Relaxed structures: Rh3Ni3Ru2Al8

Biaxial strain was applied to Rh3Ni3Ru2Al8 in the (001) plane. Positive strain is tensile. The atoms and the rest of the lattice relaxed, so that the only stress is the imposed one.

Rh3Ni3Ru2Al8 (P4/mmm), relaxed in r2SCAN+SOC:
{"group": "P4/mmm", "cell": {"a": 4.138, "c": 11.871}, "sites": [["Al", "4i", 0, 0.5, 0.1283], ["Al", "4i", 0, 0.5, 0.3755], ["Ni", "1d", 0.5, 0.5, 0.5], ["Ni", "2h", 0.5, 0.5, 0.2515], ["Rh", "1a", 0, 0, 0], ["Rh", "1b", 0, 0, 0.5], ["Rh", "1c", 0.5, 0.5, 0], ["Ru", "2g", 0, 0, 0.2519]]}

Rh3Ni3Ru2Al8 (P4/mmm), relaxed in HSE06:
{"group": "P4/mmm", "cell": {"a": 4.126, "c": 11.86}, "sites": [["Al", "4i", 0, 0.5, 0.1279], ["Al", "4i", 0, 0.5, 0.3756], ["Ni", "1d", 0.5, 0.5, 0.5], ["Ni", "2h", 0.5, 0.5, 0.2507], ["Rh", "1a", 0, 0, 0], ["Rh", "1b", 0, 0, 0.5], ["Rh", "1c", 0.5, 0.5, 0], ["Ru", "2g", 0, 0, 0.252]]}

Rh3Ni3Ru2Al8 (P4/mmm), relaxed in HISS:
{"group": "P4/mmm", "cell": {"a": 4.107, "c": 11.825}, "sites": [["Al", "4i", 0, 0.5, 0.1279], ["Al", "4i", 0, 0.5, 0.3754], ["Ni", "1d", 0.5, 0.5, 0.5], ["Ni", "2h", 0.5, 0.5, 0.2503], ["Rh", "1a", 0, 0, 0], ["Rh", "1b", 0, 0, 0.5], ["Rh", "1c", 0.5, 0.5, 0], ["Ru", "2g", 0, 0, 0.2521]]}

Rh3Ni3Ru2Al8 (P4/mmm), -0.5% biaxial strain in the (001) plane, relaxed in r2SCAN:
{"group": "P4/mmm", "cell": {"a": 4.118, "c": 11.92}, "sites": [["Al", "4i", 0, 0.5, 0.1283], ["Al", "4i", 0, 0.5, 0.3755], ["Ni", "1d", 0.5, 0.5, 0.5], ["Ni", "2h", 0.5, 0.5, 0.2514], ["Rh", "1a", 0, 0, 0], ["Rh", "1b", 0, 0, 0.5], ["Rh", "1c", 0.5, 0.5, 0], ["Ru", "2g", 0, 0, 0.2519]]}

Rh3Ni3Ru2Al8 (P4/mmm), -0.5% biaxial strain in the (001) plane, relaxed in PBEsol:
{"group": "P4/mmm", "cell": {"a": 4.114, "c": 11.896}, "sites": [["Al", "4i", 0, 0.5, 0.1283], ["Al", "4i", 0, 0.5, 0.3755], ["Ni", "1d", 0.5, 0.5, 0.5], ["Ni", "2h", 0.5, 0.5, 0.2513], ["Rh", "1a", 0, 0, 0], ["Rh", "1b", 0, 0, 0.5], ["Rh", "1c", 0.5, 0.5, 0], ["Ru", "2g", 0, 0, 0.252]]}

Rh3Ni3Ru2Al8 (P4/mmm), -0.5% biaxial strain in the (001) plane, relaxed in r2SCAN+SOC:
{"group": "P4/mmm", "cell": {"a": 4.118, "c": 11.922}, "sites": [["Al", "4i", 0, 0.5, 0.1283], ["Al", "4i", 0, 0.5, 0.3755], ["Ni", "1d", 0.5, 0.5, 0.5], ["Ni", "2h", 0.5, 0.5, 0.2514], ["Rh", "1a", 0, 0, 0], ["Rh", "1b", 0, 0, 0.5], ["Rh", "1c", 0.5, 0.5, 0], ["Ru", "2g", 0, 0, 0.2519]]}

Rh3Ni3Ru2Al8 (P4/mmm), -0.5% biaxial strain in the (001) plane, relaxed in HSE06:
{"group": "P4/mmm", "cell": {"a": 4.105, "c": 11.907}, "sites": [["Al", "4i", 0, 0.5, 0.1278], ["Al", "4i", 0, 0.5, 0.3754], ["Ni", "1d", 0.5, 0.5, 0.5], ["Ni", "2h", 0.5, 0.5, 0.2505], ["Rh", "1a", 0, 0, 0], ["Rh", "1b", 0, 0, 0.5], ["Rh", "1c", 0.5, 0.5, 0], ["Ru", "2g", 0, 0, 0.252]]}

Rh3Ni3Ru2Al8 (P4/mmm), -0.5% biaxial strain in the (001) plane, relaxed in HISS:
{"group": "P4/mmm", "cell": {"a": 4.087, "c": 11.869}, "sites": [["Al", "4i", 0, 0.5, 0.1279], ["Al", "4i", 0, 0.5, 0.3752], ["Ni", "1d", 0.5, 0.5, 0.5], ["Ni", "2h", 0.5, 0.5, 0.2501], ["Rh", "1a", 0, 0, 0], ["Rh", "1b", 0, 0, 0.5], ["Rh", "1c", 0.5, 0.5, 0], ["Ru", "2g", 0, 0, 0.2521]]}

Rh3Ni3Ru2Al8 (P4/mmm), +0.5% biaxial strain in the (001) plane, relaxed in r2SCAN:
{"group": "P4/mmm", "cell": {"a": 4.159, "c": 11.821}, "sites": [["Al", "4i", 0, 0.5, 0.1283], ["Al", "4i", 0, 0.5, 0.3756], ["Ni", "1d", 0.5, 0.5, 0.5], ["Ni", "2h", 0.5, 0.5, 0.2517], ["Rh", "1a", 0, 0, 0], ["Rh", "1b", 0, 0, 0.5], ["Rh", "1c", 0.5, 0.5, 0], ["Ru", "2g", 0, 0, 0.2519]]}

Rh3Ni3Ru2Al8 (P4/mmm), +0.5% biaxial strain in the (001) plane, relaxed in PBEsol:
{"group": "P4/mmm", "cell": {"a": 4.155, "c": 11.79}, "sites": [["Al", "4i", 0, 0.5, 0.1284], ["Al", "4i", 0, 0.5, 0.3756], ["Ni", "1d", 0.5, 0.5, 0.5], ["Ni", "2h", 0.5, 0.5, 0.2516], ["Rh", "1a", 0, 0, 0], ["Rh", "1b", 0, 0, 0.5], ["Rh", "1c", 0.5, 0.5, 0], ["Ru", "2g", 0, 0, 0.2519]]}

Rh3Ni3Ru2Al8 (P4/mmm), +0.5% biaxial strain in the (001) plane, relaxed in r2SCAN+SOC:
{"group": "P4/mmm", "cell": {"a": 4.159, "c": 11.822}, "sites": [["Al", "4i", 0, 0.5, 0.1283], ["Al", "4i", 0, 0.5, 0.3756], ["Ni", "1d", 0.5, 0.5, 0.5], ["Ni", "2h", 0.5, 0.5, 0.2516], ["Rh", "1a", 0, 0, 0], ["Rh", "1b", 0, 0, 0.5], ["Rh", "1c", 0.5, 0.5, 0], ["Ru", "2g", 0, 0, 0.2519]]}

Rh3Ni3Ru2Al8 (P4/mmm), +0.5% biaxial strain in the (001) plane, relaxed in HSE06:
{"group": "P4/mmm", "cell": {"a": 4.146, "c": 11.814}, "sites": [["Al", "4i", 0, 0.5, 0.1279], ["Al", "4i", 0, 0.5, 0.3758], ["Ni", "1d", 0.5, 0.5, 0.5], ["Ni", "2h", 0.5, 0.5, 0.2508], ["Rh", "1a", 0, 0, 0], ["Rh", "1b", 0, 0, 0.5], ["Rh", "1c", 0.5, 0.5, 0], ["Ru", "2g", 0, 0, 0.252]]}

Rh3Ni3Ru2Al8 (P4/mmm), +0.5% biaxial strain in the (001) plane, relaxed in HISS:
{"group": "P4/mmm", "cell": {"a": 4.128, "c": 11.781}, "sites": [["Al", "4i", 0, 0.5, 0.128], ["Al", "4i", 0, 0.5, 0.3755], ["Ni", "1d", 0.5, 0.5, 0.5], ["Ni", "2h", 0.5, 0.5, 0.2504], ["Rh", "1a", 0, 0, 0], ["Rh", "1b", 0, 0, 0.5], ["Rh", "1c", 0.5, 0.5, 0], ["Ru", "2g", 0, 0, 0.252]]}

Rh3Ni3Ru2Al8 (P4/mmm), +1% biaxial strain in the (001) plane, relaxed in r2SCAN:
{"group": "P4/mmm", "cell": {"a": 4.18, "c": 11.774}, "sites": [["Al", "4i", 0, 0.5, 0.1284], ["Al", "4i", 0, 0.5, 0.3757], ["Ni", "1d", 0.5, 0.5, 0.5], ["Ni", "2h", 0.5, 0.5, 0.2518], ["Rh", "1a", 0, 0, 0], ["Rh", "1b", 0, 0, 0.5], ["Rh", "1c", 0.5, 0.5, 0], ["Ru", "2g", 0, 0, 0.2519]]}

Rh3Ni3Ru2Al8 (P4/mmm), +1% biaxial strain in the (001) plane, relaxed in PBEsol:
{"group": "P4/mmm", "cell": {"a": 4.176, "c": 11.74}, "sites": [["Al", "4i", 0, 0.5, 0.1285], ["Al", "4i", 0, 0.5, 0.3757], ["Ni", "1d", 0.5, 0.5, 0.5], ["Ni", "2h", 0.5, 0.5, 0.2517], ["Rh", "1a", 0, 0, 0], ["Rh", "1b", 0, 0, 0.5], ["Rh", "1c", 0.5, 0.5, 0], ["Ru", "2g", 0, 0, 0.2519]]}

Rh3Ni3Ru2Al8 (P4/mmm), +1% biaxial strain in the (001) plane, relaxed in r2SCAN+SOC:
{"group": "P4/mmm", "cell": {"a": 4.18, "c": 11.775}, "sites": [["Al", "4i", 0, 0.5, 0.1284], ["Al", "4i", 0, 0.5, 0.3757], ["Ni", "1d", 0.5, 0.5, 0.5], ["Ni", "2h", 0.5, 0.5, 0.2518], ["Rh", "1a", 0, 0, 0], ["Rh", "1b", 0, 0, 0.5], ["Rh", "1c", 0.5, 0.5, 0], ["Ru", "2g", 0, 0, 0.2519]]}

Rh3Ni3Ru2Al8 (P4/mmm), +1% biaxial strain in the (001) plane, relaxed in HSE06:
{"group": "P4/mmm", "cell": {"a": 4.167, "c": 11.771}, "sites": [["Al", "4i", 0, 0.5, 0.128], ["Al", "4i", 0, 0.5, 0.3759], ["Ni", "1d", 0.5, 0.5, 0.5], ["Ni", "2h", 0.5, 0.5, 0.2509], ["Rh", "1a", 0, 0, 0], ["Rh", "1b", 0, 0, 0.5], ["Rh", "1c", 0.5, 0.5, 0], ["Ru", "2g", 0, 0, 0.252]]}

Rh3Ni3Ru2Al8 (P4/mmm), +1% biaxial strain in the (001) plane, relaxed in HISS:
{"group": "P4/mmm", "cell": {"a": 4.148, "c": 11.741}, "sites": [["Al", "4i", 0, 0.5, 0.128], ["Al", "4i", 0, 0.5, 0.3757], ["Ni", "1d", 0.5, 0.5, 0.5], ["Ni", "2h", 0.5, 0.5, 0.2505], ["Rh", "1a", 0, 0, 0], ["Rh", "1b", 0, 0, 0.5], ["Rh", "1c", 0.5, 0.5, 0], ["Ru", "2g", 0, 0, 0.252]]}

Rh3Ni3Ru2Al8 (P4/mmm), +1% biaxial strain in the (001) plane, other dimensions held, relaxed in r2SCAN:
{"group": "P4/mmm", "cell": {"a": 4.18, "c": 11.869}, "sites": [["Al", "4i", 0, 0.5, 0.1283], ["Al", "4i", 0, 0.5, 0.3756], ["Ni", "1d", 0.5, 0.5, 0.5], ["Ni", "2h", 0.5, 0.5, 0.2516], ["Rh", "1a", 0, 0, 0], ["Rh", "1b", 0, 0, 0.5], ["Rh", "1c", 0.5, 0.5, 0], ["Ru", "2g", 0, 0, 0.2519]]}

Rh3Ni3Ru2Al8 (P4/mmm), +1% biaxial strain in the (001) plane, other dimensions held, relaxed in PBEsol:
{"group": "P4/mmm", "cell": {"a": 4.176, "c": 11.842}, "sites": [["Al", "4i", 0, 0.5, 0.1283], ["Al", "4i", 0, 0.5, 0.3756], ["Ni", "1d", 0.5, 0.5, 0.5], ["Ni", "2h", 0.5, 0.5, 0.2515], ["Rh", "1a", 0, 0, 0], ["Rh", "1b", 0, 0, 0.5], ["Rh", "1c", 0.5, 0.5, 0], ["Ru", "2g", 0, 0, 0.2519]]}

Rh3Ni3Ru2Al8 (P4/mmm), +1% biaxial strain in the (001) plane, other dimensions held, relaxed in r2SCAN+SOC:
{"group": "P4/mmm", "cell": {"a": 4.18, "c": 11.871}, "sites": [["Al", "4i", 0, 0.5, 0.1283], ["Al", "4i", 0, 0.5, 0.3756], ["Ni", "1d", 0.5, 0.5, 0.5], ["Ni", "2h", 0.5, 0.5, 0.2516], ["Rh", "1a", 0, 0, 0], ["Rh", "1b", 0, 0, 0.5], ["Rh", "1c", 0.5, 0.5, 0], ["Ru", "2g", 0, 0, 0.2519]]}

Rh3Ni3Ru2Al8 (P4/mmm), +1% biaxial strain in the (001) plane, other dimensions held, relaxed in HSE06:
{"group": "P4/mmm", "cell": {"a": 4.167, "c": 11.858}, "sites": [["Al", "4i", 0, 0.5, 0.1279], ["Al", "4i", 0, 0.5, 0.3757], ["Ni", "1d", 0.5, 0.5, 0.5], ["Ni", "2h", 0.5, 0.5, 0.2507], ["Rh", "1a", 0, 0, 0], ["Rh", "1b", 0, 0, 0.5], ["Rh", "1c", 0.5, 0.5, 0], ["Ru", "2g", 0, 0, 0.252]]}

Rh3Ni3Ru2Al8 (P4/mmm), +1% biaxial strain in the (001) plane, other dimensions held, relaxed in HISS:
{"group": "P4/mmm", "cell": {"a": 4.148, "c": 11.826}, "sites": [["Al", "4i", 0, 0.5, 0.1279], ["Al", "4i", 0, 0.5, 0.3755], ["Ni", "1d", 0.5, 0.5, 0.5], ["Ni", "2h", 0.5, 0.5, 0.2503], ["Rh", "1a", 0, 0, 0], ["Rh", "1b", 0, 0, 0.5], ["Rh", "1c", 0.5, 0.5, 0], ["Ru", "2g", 0, 0, 0.252]]}
